Crystal record: GeIrSi (Pnma)

This crystal was derived from TiRuSi (Pnma) by replacing Ti by Ge, then replacing Ru by Ir.

VASP relaxed the cell in r2SCAN, with PBE PAW potentials (Si, Ge_d, Ir), a 500 eV cutoff, Gaussian smearing of 0.1 eV. A copy was also relaxed with PBEsol (GPAW) and the machine-learned potential PET-OMat-S.

Computing times, on virtual CPUs of a shared Intel Xeon server
Method | k-points | One run
r2SCAN (VASP) | 5×7×5 | not given
r2SCAN (GPAW) | 5×7×5 | 10 min on 8 CPUs
PBEsol (GPAW) | 5×7×5 | 2.6 min on 4 CPUs
LAK (VASP) | 5×7×5 | not given
TASK (VASP) | 5×7×5 | not given
PET-OMat-S | n/a | under 1 s on 1 CPU
One run is the wall time to compute the 12-atom cell from scratch, at fixed geometry with those k-points, plus any analysis of its bands, orbitals and charges, which differs between methods.

The density of states is a broadened average over interpolated bands, and can be 20% or more from the value at the Fermi level itself.

Method | Formation energy (eV/atom) | Volume per atom (Å³) | Bulk modulus (GPa) | Density of states within 0.4 eV of E_F (states/eV per atom)
r2SCAN | −0.260 | 15.51 | n/a | 0.34
PBEsol | −0.329 | 15.32 | n/a | 0.33
PET-OMat-S | −0.285 | 15.79 | 152 | n/a

It has no band gap in r2SCAN, and the states at the Fermi level are mainly Ir d.

At 0 K, PET-OMat-S finds no imaginary vibration in a supercell of 24 atoms.

The crystal is orthorhombic (Pnma). Its primitive cell in POSCAR format:
GeIrSi
1.0
6.052 0 0
0 4.5493 0
0 0 6.7617
Si Ge Ir
4 4 4
Direct
0.8259 0.25 0.3384
0.1741 0.75 0.6616
0.6741 0.75 0.8384
0.3259 0.25 0.1616
0.5813 0.25 0.6309
0.4187 0.75 0.3691
0.9187 0.75 0.1309
0.0813 0.25 0.8691
0.6836 0.25 0.0022
0.3164 0.75 0.9978
0.8164 0.75 0.5022
0.1836 0.25 0.4978